Computed properties of Sr2Zn2InGa5 (C2)

Sr2Zn2InGa5 was built from SrCuIn3 (I4mm) by replacing Cu by Zn, then replacing 83.3% of the In by Ga in an ordered pattern.

Method
The DFT code relaxed the cell in r2SCAN, with the DFT code's soft PAW datasets, plane waves to 500 eV, Gaussian smearing of 0.1 eV. A copy was also relaxed with PBEsol.

Computing times, on virtual CPUs of a shared AMD EPYC server
Method | k-points | One run
r2SCAN | 6×5×6 | 2 min on 1 CPU
PBEsol | 6×5×6 | 74 s on 1 CPU
r2SCAN+SOC | 6×5×6 | 2.5 min on 2 CPUs
One run is the wall time to compute the 10-atom cell from scratch, at fixed geometry with those k-points, plus any analysis of its bands, orbitals and charges, which differs between methods.

r2SCAN: This metal's shear constants change too much with the k-mesh or smearing to give. The density of states is a broadened average over interpolated bands, and can be 20% or more from the value at the Fermi level itself.

Properties
Property | Method and value
Formation energy (eV/atom) | r2SCAN gives −0.436, PBEsol gives −0.400
Volume per atom (Å³) | r2SCAN gives 21.39, PBEsol gives 20.91
Bulk modulus (GPa) | r2SCAN gives 55, PBEsol gives 55
Density of states within 0.4 eV of E_F (states/eV per atom) | r2SCAN gives 0.31, PBEsol gives 0.32

It has no band gap in r2SCAN.

Stability
At 0 K, PBEsol finds no imaginary vibration at the zone centre. Its r2SCAN energy of mixing from SrZnIn3 and SrZnGa3 in the I4mm structure is +9 meV/atom.

Structure
The crystal is monoclinic (C2). Its primitive cell in JSON:
{"lattice_angstrom": [[4.4119, 4.4018, 0.0], [-4.4009, 4.3907, 0.0], [-2.206, -2.2009, 5.5215]], "species": ["Zn", "Zn", "Sr", "Sr", "Ga", "Ga", "Ga", "Ga", "Ga", "In"], "fractional": [[0.8804, 0.4898, 0.778], [0.3976, 0.0102, 0.778], [0.0029, 0.9996, 0.0068], [0.5039, 0.5004, 0.0068], [0.6072, 0.0096, 0.2307], [0.1235, 0.4904, 0.2307], [0.5052, 0.25, 0.5104], [0.0062, 0.25, 0.5123], [0.5062, 0.75, 0.5124], [0.0063, 0.75, 0.5126]]}